Relaxed structures: GeSiCSn

In GeSiCSn, every Si atom was replaced by V or Pb. Each began in the structure of GeSiCSn, and the atoms and the lattice relaxed within its symmetry.

GeSiCSn (P-4m2), relaxed in PBE (VASP):
{"group": "P-4m2", "cell": {"a": 3.696, "c": 10.956}, "sites": [["C", "2g", 0, 0.5, 0.3829], ["Ge", "2g", 0, 0.5, 0.8349], ["Si", "2e", 0, 0, 0.2989], ["Sn", "1b", 0.5, 0.5, 0], ["Sn", "1c", 0.5, 0.5, 0.5]]}

GeVCSn (P-4m2), held on the lattice of GeSiCSn, spin-polarized, relaxed in PBE (VASP):
{"group": "P-4m2", "cell": {"a": 3.697, "c": 10.947}, "sites": [["C", "2g", 0, 0.5, 0.3836], ["Ge", "2g", 0, 0.5, 0.8252], ["Sn", "1b", 0.5, 0.5, 0], ["Sn", "1c", 0.5, 0.5, 0.5], ["V", "2e", 0, 0, 0.3221]]}
